Computed properties of MoAl2B2 (Imm2)

MoAl2B2 was derived from CrAl2B2 (Imm2; itself made from CrB4 by substitution) by replacing Cr by Mo.

GPAW relaxed the cell in PBEsol, with GPAW's PBE PAW data sets, plane waves to 550 eV, Gaussian smearing of 0.1 eV. A copy was also relaxed with the machine-learned potential PET-OMat-S.

Computing times, on virtual CPUs of a shared server
Method | k-points | One run
PBEsol (GPAW) | 13×13×13 | 2.4 min on 4 CPUs
PET-OMat-S | n/a | under 1 s on 1 CPU
One run is the wall time to compute the 5-atom cell from scratch, at fixed geometry with those k-points, plus any analysis of its bands, orbitals and charges, which differs between methods.

A machine-learned potential finds that this structure, once disturbed, distorts and gains at least 112 meV per atom.

The crystal is orthorhombic (Imm2). Its primitive cell in extended XYZ format, in Å:
5
Lattice="-1.5908 3.5403 2.7472 1.5908 -3.5403 2.7472 1.5908 3.5403 -2.7472" pbc="T T T"
B 0 2.691 1.167
B 0 4.389 1.167
Al 1.591 -1.233 1.656
Al 1.591 1.233 1.656
Mo 0 0 5.343

Method | Formation energy (eV/atom) | Volume per atom (Å³)
PBEsol | 0.027 | 12.38
PET-OMat-S | 0.040 | 12.64

It has no band gap in PBEsol.

At 0 K, PET-OMat-S finds it unstable against strain. In PBEsol it is unstable against its elements.